Relaxed structures: Tl

Films of Tl with (11-20) faces were cut to different thicknesses. Each has the bulk's composition, and bare surfaces. The in-plane lattice was held at the bulk's, and all atoms relaxed.

Tl (P63/mmc), relaxed in PBEsol (GPAW):
{"group": "P6_3/mmc", "cell": {"a": 3.429, "c": 5.536}, "sites": [["Tl", "2c", "1/3", "2/3", 0.25]]}

The (11-20) surface of Tl (P63/mmc), 5.2 Å film, relaxed in PBEsol (GPAW):
6
Lattice="5.5352 0 0 0 5.9401 0 0 0 16.4484" pbc="T T F"
Tl 4.151 0.922 6.513
Tl 1.384 5.018 6.513
Tl 1.384 1.989 8.224
Tl 4.151 3.951 8.224
Tl 4.151 0.922 9.936
Tl 1.384 5.018 9.936

The (11-20) surface of Tl (P63/mmc), 6.9 Å film, relaxed in PBEsol (GPAW):
8
Lattice="5.5352 0 0 0 5.9401 0 0 0 18.1727" pbc="T T F"
Tl 4.151 0.783 6.771
Tl 1.384 5.157 6.771
Tl 1.384 2.15 8.11
Tl 4.151 3.79 8.11
Tl 4.151 0.82 10.062
Tl 1.384 5.12 10.062
Tl 1.384 2.187 11.402
Tl 4.151 3.753 11.402

The (11-20) surface of Tl (P63/mmc), 8.6 Å film, relaxed in PBEsol (GPAW):
10
Lattice="5.5352 0 0 0 5.9401 0 0 0 19.8969" pbc="T T F"
Tl 4.151 0.923 6.716
Tl 1.384 5.017 6.716
Tl 1.384 2.04 8.242
Tl 4.151 3.9 8.242
Tl 4.151 0.893 9.948
Tl 1.384 5.047 9.948
Tl 1.384 2.04 11.655
Tl 4.151 3.9 11.655
Tl 4.151 0.923 13.18
Tl 1.384 5.017 13.18

The (11-20) surface of Tl (P63/mmc), 10.3 Å film, relaxed in PBEsol (GPAW):
12
Lattice="5.5352 0 0 0 5.9401 0 0 0 21.6211" pbc="T T F"
Tl 4.151 0.932 6.767
Tl 1.384 5.008 6.767
Tl 1.384 2.03 8.233
Tl 4.151 3.91 8.233
Tl 4.151 0.898 10.046
Tl 1.384 5.042 10.046
Tl 1.384 2.072 11.575
Tl 4.151 3.869 11.575
Tl 4.151 0.94 13.388
Tl 1.384 5 13.388
Tl 1.384 2.038 14.854
Tl 4.151 3.902 14.854
